Relaxed structures: KZnSb

In KZnSb, every K atom was replaced by Na, Rb or Cs. Each began in the structure of KZnSb, and the atoms and the lattice relaxed within its symmetry.

KZnSb (P63/mmc), relaxed in r2SCAN:
{"group": "P6_3/mmc", "cell": {"a": 4.523, "c": 10.566}, "sites": [["K", "2a", 0, 0, 0], ["Sb", "2d", "1/3", "2/3", 0.75], ["Zn", "2c", "1/3", "2/3", 0.25]]}

KZnSb (P63/mmc), relaxed in PBEsol:
{"group": "P6_3/mmc", "cell": {"a": 4.496, "c": 10.443}, "sites": [["K", "2a", 0, 0, 0], ["Sb", "2d", "1/3", "2/3", 0.75], ["Zn", "2c", "1/3", "2/3", 0.25]]}

NaZnSb (P63/mmc), relaxed in PBEsol:
{"group": "P6_3/mmc", "cell": {"a": 4.452, "c": 8.917}, "sites": [["Na", "2a", 0, 0, 0], ["Sb", "2d", "1/3", "2/3", 0.75], ["Zn", "2c", "1/3", "2/3", 0.25]]}

RbZnSb (P63/mmc), relaxed in r2SCAN:
{"group": "P6_3/mmc", "cell": {"a": 4.548, "c": 11.275}, "sites": [["Rb", "2a", 0, 0, 0], ["Sb", "2d", "1/3", "2/3", 0.75], ["Zn", "2c", "1/3", "2/3", 0.25]]}

RbZnSb (P63/mmc), relaxed in PBEsol:
{"group": "P6_3/mmc", "cell": {"a": 4.517, "c": 11.105}, "sites": [["Rb", "2a", 0, 0, 0], ["Sb", "2d", "1/3", "2/3", 0.75], ["Zn", "2c", "1/3", "2/3", 0.25]]}

CsZnSb (P63/mmc), relaxed in r2SCAN:
{"group": "P6_3/mmc", "cell": {"a": 4.565, "c": 12.15}, "sites": [["Cs", "2a", 0, 0, 0], ["Sb", "2d", "1/3", "2/3", 0.75], ["Zn", "2c", "1/3", "2/3", 0.25]]}

CsZnSb (P63/mmc), relaxed in PBEsol:
{"group": "P6_3/mmc", "cell": {"a": 4.532, "c": 11.875}, "sites": [["Cs", "2a", 0, 0, 0], ["Sb", "2d", "1/3", "2/3", 0.75], ["Zn", "2c", "1/3", "2/3", 0.25]]}

RbZnSb (P63/mmc), held on the lattice of KZnSb, relaxed in r2SCAN:
{"group": "P6_3/mmc", "cell": {"a": 4.523, "c": 10.566}, "sites": [["Rb", "2a", 0, 0, 0], ["Sb", "2d", "1/3", "2/3", 0.75], ["Zn", "2c", "1/3", "2/3", 0.25]]}

RbZnSb (P63/mmc), held on the lattice of KZnSb, relaxed in PBEsol:
{"group": "P6_3/mmc", "cell": {"a": 4.496, "c": 10.443}, "sites": [["Rb", "2a", 0, 0, 0], ["Sb", "2d", "1/3", "2/3", 0.75], ["Zn", "2c", "1/3", "2/3", 0.25]]}
